Relaxed structures: HfTi4N

One point defect at a time was put into HfTi4N: Ti vacancy (13-fold site); Hf-on-Ti antisite (14-fold site). The perfect cell has 36 atoms. Its lattice was held, and the atoms relaxed.

HfTi4N (P-1), relaxed in r2SCAN:
{"group": "P-1", "cell": {"a": 5.217, "b": 5.683, "c": 7.127, "alpha": 104.16, "beta": 111.47, "gamma": 90.0}, "sites": [["Hf", "2i", 0.0993, 0.75, 0.0001], ["N", "1b", 0, 0, 0.5], ["N", "1h", 0.5, 0.5, 0.5], ["Ti", "2i", 0.1358, 0.6616, 0.4163], ["Ti", "2i", 0.2805, 0.1616, 0.4163], ["Ti", "2i", 0.3096, 0.0567, 0.7948], ["Ti", "2i", 0.4851, 0.5566, 0.7949]]}

A neutral Ti vacancy (13-fold site) in HfTi4N (P-1), 36-atom cell, relaxed in r2SCAN:
35
Lattice="1.5013 -5.2169 -5.4807 -5.1307 2.6084 -5.4896 8.1332 2.6084 -5.4718" pbc="T T T"
Hf 4.115 -0.507 -15.094
Ti 6.247 -0.359 -12.809
Hf 3.39 0.521 -12.308
Ti 0.484 -0.429 -11.865
Ti 4.484 -2.167 -11.313
Ti 4.446 3.113 -11.295
N 6.331 -1.277 -10.94
Ti 1.553 2.082 -10.645
Ti -1.13 -2.214 -10.113
Ti 5.505 0.376 -10.06
Hf 2.655 -0.605 -9.52
Ti 6.321 -2.242 -9.079
Ti -0.246 0.36 -9.134
Ti -2.924 -0.412 -8.541
Ti 3.686 2.133 -8.546
N -1.08 -1.293 -8.237
N 5.576 1.334 -8.203
N -0.994 3.888 -8.227
Ti 0.747 -2.15 -7.861
Ti 7.428 0.449 -7.897
Ti 0.879 3.055 -7.921
Ti 4.779 -0.332 -7.334
Ti -1.805 2.244 -7.34
Hf 1.859 0.514 -6.876
Ti -1.018 -0.377 -6.361
Ti 5.604 2.245 -6.33
Ti 2.884 -2.137 -5.71
N 4.785 -1.338 -5.536
N -1.821 1.314 -5.487
Ti 0.084 -3.069 -5.213
Ti 0.045 2.1 -5.173
Ti 4.032 0.397 -4.584
Hf 1.095 -0.481 -4.141
Ti -1.77 0.399 -3.622
Hf 0.404 0.548 -1.379

A neutral Ti vacancy (13-fold site) in HfTi4N (P-1), 36-atom cell, relaxed in PBEsol:
35
Lattice="1.4923 -5.1701 -5.4323 -5.074 2.5851 -5.4341 8.0586 2.5851 -5.4306" pbc="T T T"
Hf 4.091 -0.498 -14.96
Ti 6.203 -0.369 -12.712
Hf 3.364 0.517 -12.198
Ti 0.477 -0.424 -11.753
Ti 4.438 -2.137 -11.204
Ti 4.409 3.093 -11.188
N 6.276 -1.269 -10.849
Ti 1.554 2.064 -10.558
Ti -1.095 -2.187 -10.026
Ti 5.465 0.386 -9.985
Hf 2.632 -0.587 -9.446
Ti 6.264 -2.208 -8.993
Ti -0.242 0.371 -9.035
Ti -2.894 -0.421 -8.453
Ti 3.649 2.108 -8.467
N -1.057 -1.285 -8.16
N -0.991 3.861 -8.154
N 5.527 1.321 -8.135
Ti 0.886 3.041 -7.851
Ti 0.767 -2.124 -7.803
Ti 7.371 0.447 -7.842
Ti 4.734 -0.341 -7.277
Ti -1.776 2.213 -7.279
Hf 1.847 0.508 -6.813
Ti -1.002 -0.388 -6.294
Ti 5.553 2.213 -6.271
Ti 2.865 -2.121 -5.658
N 4.746 -1.314 -5.474
N -1.789 1.299 -5.433
Ti 0.096 -3.052 -5.175
Ti 0.077 2.071 -5.131
Ti 3.982 0.403 -4.552
Hf 1.09 -0.497 -4.105
Ti -1.749 0.406 -3.577
Hf 0.41 0.533 -1.368

A neutral Hf-on-Ti antisite (14-fold site) in HfTi4N (P-1), 36-atom cell, relaxed in r2SCAN:
36
Lattice="1.5013 -5.2169 -5.4807 -5.1307 2.6084 -5.4896 8.1332 2.6084 -5.4718" pbc="T T T"
Hf 4.095 -0.536 -15.091
N 0.439 -1.301 -13.702
Ti 6.272 -0.377 -12.787
Hf 3.371 0.508 -12.339
Ti 0.495 -0.36 -11.852
Ti 4.446 -2.151 -11.264
Ti 4.446 3.028 -11.282
N 6.32 -1.303 -10.948
Ti 1.564 2.14 -10.655
Hf -1.157 -2.201 -10.118
Ti 5.513 0.374 -10.068
Hf 2.613 -0.522 -9.596
Ti 6.359 -2.227 -9.099
Ti -0.267 0.415 -9.094
Ti 3.695 -3.067 -8.516
Ti -2.947 -0.432 -8.51
Ti 3.703 2.174 -8.534
N -1.057 -1.274 -8.178
N 5.563 1.3 -8.218
Ti 0.816 -2.148 -7.9
Ti 7.434 0.457 -7.904
Ti 0.808 3.069 -7.915
Ti -1.843 2.215 -7.366
Ti 4.766 -0.374 -7.331
Hf 1.895 0.529 -6.856
Ti 5.602 2.232 -6.363
Ti -0.991 -0.393 -6.349
Ti 2.946 -2.122 -5.793
N 4.82 -1.289 -5.473
N -1.795 1.26 -5.511
Ti 0.066 -3.084 -5.16
Ti 0.084 2.124 -5.174
Ti 4.025 0.392 -4.594
Hf 1.133 -0.522 -4.12
Ti -1.761 0.359 -3.631
Hf 0.347 0.5 -1.408

A neutral Hf-on-Ti antisite (14-fold site) in HfTi4N (P-1), 36-atom cell, relaxed in PBEsol:
36
Lattice="1.4923 -5.1701 -5.4323 -5.074 2.5851 -5.4341 8.0586 2.5851 -5.4306" pbc="T T T"
Hf 4.071 -0.534 -14.957
N 0.45 -1.29 -13.577
Ti 6.224 -0.383 -12.688
Hf 3.35 0.504 -12.23
Ti 0.503 -0.365 -11.738
Ti 4.405 -2.123 -11.16
Ti 4.406 3.007 -11.18
N 6.27 -1.292 -10.856
Ti 1.569 2.115 -10.566
Hf -1.138 -2.166 -10.038
Ti 5.471 0.38 -9.993
Hf 2.598 -0.52 -9.509
Ti 6.305 -2.197 -9.012
Ti -0.252 0.422 -9.001
Ti 3.665 2.144 -8.455
Ti 3.658 -3.05 -8.436
Ti -2.918 -0.436 -8.419
N 5.516 1.288 -8.151
N -1.038 -1.26 -8.101
Ti 0.825 -2.121 -7.835
Ti 7.378 0.461 -7.845
Ti 0.818 3.048 -7.848
Ti 4.727 -0.382 -7.28
Ti -1.814 2.183 -7.306
Hf 1.886 0.527 -6.794
Ti -0.971 -0.403 -6.275
Ti 5.552 2.201 -6.303
Ti 2.912 -2.092 -5.739
N -1.771 1.249 -5.46
N 4.777 -1.279 -5.428
Ti 0.081 -3.064 -5.116
Ti 0.097 2.098 -5.132
Ti 3.992 0.399 -4.565
Hf 1.127 -0.518 -4.081
Ti -1.743 0.368 -3.589
Hf 0.34 0.497 -1.396
